Relaxed structures: CoAl

In CoAl, the spins of the Co atoms were started parallel, alternating in sign from one plane of Co to the next, or absent. Indices refer to the conventional cell of the ordered crystal (C2/m). The atoms, the lattice and the sizes of the moments relaxed in each state.

CoAl (C2/m), spins ferromagnetic, relaxed in PBE (GPAW):
{"group": "C2/m", "cell": {"a": 8.475, "b": 3.862, "c": 4.955, "beta": 115.94}, "sites": [["Al", "2b", 0, 0.5, 0], ["Al", "4i", 0.1537, 0, 0.7849], ["Co", "2d", 0, 0.5, 0.5], ["Co", "4i", 0.1639, 0, 0.2961]]}

CoAl (C2/m), no spin, relaxed in PBE (GPAW):
{"group": "C2/m", "cell": {"a": 8.457, "b": 3.845, "c": 4.953, "beta": 115.45}, "sites": [["Al", "2b", 0, 0.5, 0], ["Al", "4i", 0.154, 0, 0.7849], ["Co", "2d", 0, 0.5, 0.5], ["Co", "4i", 0.1642, 0, 0.2971]]}
